Relaxed structures: Sn2Pb3Si3

Biaxial strain was applied to Sn2Pb3Si3 in the (0001) plane. Positive strain is tensile. Indices refer to the conventional cell of the ordered crystal (R3m). The atoms and the rest of the lattice relaxed, so that the only stress is the imposed one.

Sn2Pb3Si3 (R3m), -2% biaxial strain in the (0001) plane, relaxed in PBE (VASP):
{"group": "R3m", "cell": {"a": 4.394, "c": 45.172}, "sites": [["Pb", "3a", 0, 0, 0.0047], ["Pb", "3a", 0, 0, 0.2428], ["Pb", "3a", 0, 0, 0.752], ["Si", "3a", 0, 0, 0.1829], ["Si", "3a", 0, 0, 0.4392], ["Si", "3a", 0, 0, 0.6917], ["Sn", "3a", 0, 0, 0.4975], ["Sn", "3a", 0, 0, 0.9391]]}

Sn2Pb3Si3 (R3m), -1% biaxial strain in the (0001) plane, relaxed in PBE (VASP):
{"group": "R3m", "cell": {"a": 4.439, "c": 44.917}, "sites": [["Pb", "3a", 0, 0, 0.2478], ["Pb", "3a", 0, 0, 0.7569], ["Pb", "3a", 0, 0, 0.9952], ["Si", "3a", 0, 0, 0.3085], ["Si", "3a", 0, 0, 0.561], ["Si", "3a", 0, 0, 0.8172], ["Sn", "3a", 0, 0, 0.0611], ["Sn", "3a", 0, 0, 0.5022]]}

Sn2Pb3Si3 (R3m), +1% biaxial strain in the (0001) plane, relaxed in PBE (VASP):
{"group": "R3m", "cell": {"a": 4.528, "c": 44.459}, "sites": [["Pb", "3a", 0, 0, 0.0051], ["Pb", "3a", 0, 0, 0.2436], ["Pb", "3a", 0, 0, 0.7525], ["Si", "3a", 0, 0, 0.1826], ["Si", "3a", 0, 0, 0.4387], ["Si", "3a", 0, 0, 0.6911], ["Sn", "3a", 0, 0, 0.4981], ["Sn", "3a", 0, 0, 0.9383]]}

Sn2Pb3Si3 (R3m), +2% biaxial strain in the (0001) plane, relaxed in PBE (VASP):
{"group": "R3m", "cell": {"a": 4.573, "c": 44.233}, "sites": [["Pb", "3a", 0, 0, 0.0051], ["Pb", "3a", 0, 0, 0.2439], ["Pb", "3a", 0, 0, 0.7527], ["Si", "3a", 0, 0, 0.1826], ["Si", "3a", 0, 0, 0.4386], ["Si", "3a", 0, 0, 0.6909], ["Sn", "3a", 0, 0, 0.4983], ["Sn", "3a", 0, 0, 0.938]]}

Sn2Pb3Si3 (R3m), +2% biaxial strain in the (0001) plane, other dimensions held, relaxed in PBE (VASP):
{"group": "R3m", "cell": {"a": 4.573, "c": 44.682}, "sites": [["Pb", "3a", 0, 0, 0.0051], ["Pb", "3a", 0, 0, 0.2437], ["Pb", "3a", 0, 0, 0.7526], ["Si", "3a", 0, 0, 0.1826], ["Si", "3a", 0, 0, 0.4387], ["Si", "3a", 0, 0, 0.6911], ["Sn", "3a", 0, 0, 0.4981], ["Sn", "3a", 0, 0, 0.9381]]}
